Relaxed structures: WS2

A uniaxial stress strained WS2 along [1-100]. Positive strain is tensile. The atoms and the rest of the lattice relaxed, so that the only stress is the imposed one.

WS2 (P63/mmc), relaxed in optB86b-vdW (VASP):
{"group": "P6_3/mmc", "cell": {"a": 3.167, "c": 12.43}, "sites": [["S", "4f", "1/3", "2/3", 0.623], ["W", "2c", "1/3", "2/3", 0.25]]}

WS2 (P63/mmc), -1% uniaxial strain along [1-100], relaxed in r2SCAN+D3(BJ) (VASP):
{"group": "Cmcm", "cell": {"a": 3.176, "b": 5.434, "c": 12.413}, "sites": [["S", "8f", 0, 0.3325, 0.1239], ["W", "4c", 0, 0.3334, 0.75]]}

WS2 (P63/mmc), -1% uniaxial strain along [1-100], relaxed in rev-vdW-DF2 (Quantum ESPRESSO):
{"group": "Cmcm", "cell": {"a": 3.178, "b": 5.438, "c": 12.417}, "sites": [["S", "8f", 0, 0.3324, 0.1226], ["W", "4c", 0, 0.3335, 0.75]]}

WS2 (P63/mmc), -1% uniaxial strain along [1-100], relaxed in optB86b-vdW (VASP):
{"group": "Cmcm", "cell": {"a": 3.174, "b": 5.43, "c": 12.451}, "sites": [["S", "8f", 0, 0.3321, 0.1229], ["W", "4c", 0, 0.3338, 0.75]]}

WS2 (P63/mmc), +1% uniaxial strain along [1-100], relaxed in r2SCAN+D3(BJ) (VASP):
{"group": "Cmcm", "cell": {"a": 3.162, "b": 5.543, "c": 12.379}, "sites": [["S", "8f", 0, 0.3345, 0.6242], ["W", "4c", 0, 0.3328, 0.25]]}

WS2 (P63/mmc), +1% uniaxial strain along [1-100], relaxed in rev-vdW-DF2 (Quantum ESPRESSO):
{"group": "Cmcm", "cell": {"a": 3.165, "b": 5.548, "c": 12.377}, "sites": [["S", "8f", 0, 0.3342, 0.6229], ["W", "4c", 0, 0.3332, 0.25]]}

WS2 (P63/mmc), +1% uniaxial strain along [1-100], relaxed in optB86b-vdW (VASP):
{"group": "Cmcm", "cell": {"a": 3.16, "b": 5.54, "c": 12.409}, "sites": [["S", "8f", 0, 0.3342, 0.6232], ["W", "4c", 0, 0.3332, 0.25]]}

WS2 (P63/mmc), +2% uniaxial strain along [1-100], relaxed in r2SCAN+D3(BJ) (VASP):
{"group": "Cmcm", "cell": {"a": 3.155, "b": 5.598, "c": 12.359}, "sites": [["S", "8f", 0, 0.3354, 0.6244], ["W", "4c", 0, 0.3325, 0.25]]}

WS2 (P63/mmc), +2% uniaxial strain along [1-100], relaxed in rev-vdW-DF2 (Quantum ESPRESSO):
{"group": "Cmcm", "cell": {"a": 3.158, "b": 5.603, "c": 12.356}, "sites": [["S", "8f", 0, 0.3357, 0.623], ["W", "4c", 0, 0.3323, 0.25]]}

WS2 (P63/mmc), +2% uniaxial strain along [1-100], relaxed in optB86b-vdW (VASP):
{"group": "Cmcm", "cell": {"a": 3.154, "b": 5.595, "c": 12.389}, "sites": [["S", "8f", 0, 0.3353, 0.6234], ["W", "4c", 0, 0.3327, 0.25]]}

WS2 (P63/mmc), +2% uniaxial strain along [1-100], relaxed in r2SCAN+rVV10 (VASP):
{"group": "Cmcm", "cell": {"a": 3.16, "b": 5.607, "c": 12.437}, "sites": [["S", "8f", 0, 0.3353, 0.625], ["W", "4c", 0, 0.3326, 0.25]]}

WS2 (P63/mmc), +2% uniaxial strain along [1-100], other dimensions held, relaxed in r2SCAN+D3(BJ) (VASP):
{"group": "Cmcm", "cell": {"a": 3.169, "b": 5.598, "c": 12.395}, "sites": [["S", "8f", 0, 0.335, 0.6249], ["W", "4c", 0, 0.3327, 0.25]]}

WS2 (P63/mmc), +2% uniaxial strain along [1-100], other dimensions held, relaxed in rev-vdW-DF2 (Quantum ESPRESSO):
{"group": "Cmcm", "cell": {"a": 3.171, "b": 5.603, "c": 12.397}, "sites": [["S", "8f", 0, 0.3351, 0.6236], ["W", "4c", 0, 0.3327, 0.25]]}

WS2 (P63/mmc), +2% uniaxial strain along [1-100], other dimensions held, relaxed in optB86b-vdW (VASP):
{"group": "Cmcm", "cell": {"a": 3.167, "b": 5.595, "c": 12.43}, "sites": [["S", "8f", 0, 0.335, 0.6239], ["W", "4c", 0, 0.3328, 0.25]]}
